Relaxed structures: LaLuAl2O6

In LaLuAl2O6, every Lu atom was replaced by Sc, Fe or Bi. Each began in the structure of LaLuAl2O6, and the atoms and the lattice relaxed within its symmetry.

LaFeAl2O6 (R32), held on the lattice of LaLuAl2O6, spin-polarized, relaxed in PBE (VASP):
{"group": "R32", "cell": {"a": 5.338, "c": 12.955}, "sites": [["Al", "6c", 0, 0, 0.2533], ["Fe", "3b", 0, 0, 0.5], ["La", "3a", 0, 0, 0], ["O", "9d", 0, 0.4382, 0], ["O", "9e", 0, 0.6185, 0.5]]}
